Computed properties of K2FeRuO6 (Fm-3m)

This crystal was built from LiRuO3 (R3c) by replacing Li by K, then making a 1 + 1 superlattice of Ru and Fe (111) planes (on the ordered crystal's own axes).

The geometry is from r2SCAN (VASP, 520 eV cutoff) under symmetry constraints. Single-point runs followed with BLYP+SOC (VASP) and OFR2 (VASP). Values from the machine-learned potential CHGNet 0.3.0 follow a separate relaxation.

Computing times, on virtual CPUs of a shared Intel Xeon server
Method | k-points | One run
r2SCAN (VASP) | 8×8×8 | not given
r2SCAN (GPAW) | 8×8×8 | 7.8 min on 8 CPUs
BLYP+SOC (VASP) | 8×8×8 | not given
OFR2 (VASP) | 8×8×8 | not given
LAK (VASP) | 8×8×8 | not given
CHGNet 0.3.0 | n/a | under 1 s on 1 CPU
PBEsol+DMFT (w2dynamics) | 8×8×8 | not given
One run is the wall time to compute the 10-atom cell from scratch, at fixed geometry with those k-points, plus any analysis of its bands, orbitals and charges, which differs between methods. DMFT's k-points and times are for primitive cells, which can have fewer atoms, and one run covers its bands and all the iterations of its loop.

r2SCAN tends to overstate a metal's moments. r2SCAN often misses the gap of magnetic compounds like this one. OFR2 is an orbital-free form of r2SCAN, made for metals, which takes the density's Laplacian in place of the kinetic energy density. The density of states is a broadened average over interpolated bands, and can be 20% or more from the value at the Fermi level itself. Bulk K2FeRuO6 (1 + 1 superlattice) was computed with parallel spins. At its relaxed geometry under PBEsol, one antiparallel start ends about 40 meV per magnetic atom higher, and no other order was tried. That test may not hold for r2SCAN, which finds much larger moments.

{"space_group": "Fm-3m (No. 225)", "abc_angstrom": [7.799, 7.799, 7.799], "angles": [90, 90, 90], "sites": [["K", "8c", 0.25, 0.25, 0.25], ["O", "24e", 0, 0, 0.2581], ["Fe", "4a", 0, 0, 0], ["Ru", "4b", 0, 0, 0.5]]}

At 0 K, CHGNet 0.3.0 finds no imaginary vibration in a supercell of 80 atoms.

Property | Method and value
Spin moment per atom (μB) | BLYP+SOC gives 0.32, OFR2 gives 0.36
Volume per atom (Å³) | CHGNet 0.3.0 gives 12.43
Bulk modulus (GPa) | CHGNet 0.3.0 gives 126
Density of states within 0.4 eV of E_F (states/eV per atom) | BLYP+SOC gives 0.48, OFR2 gives 0.44

The hybrid HSE06 in the program VASP has no result, as it failed a test of convergence. Dynamical mean-field theory (PBEsol+DMFT in w2dynamics; U = 7.2 eV and J = 0.82 eV on Fe d; U = 4.8 eV and J = 0.62 eV on Ru d; a static U of 8 eV on O p) describes the paramagnet at 600 K. Such results depend on U and J, and some true Mott insulators stay metals. The paramagnet is a metal whose carriers scatter off the localised d electrons of Fe, so no mass enhancement is given. It has unscreened d moments of up to 3.9 μB.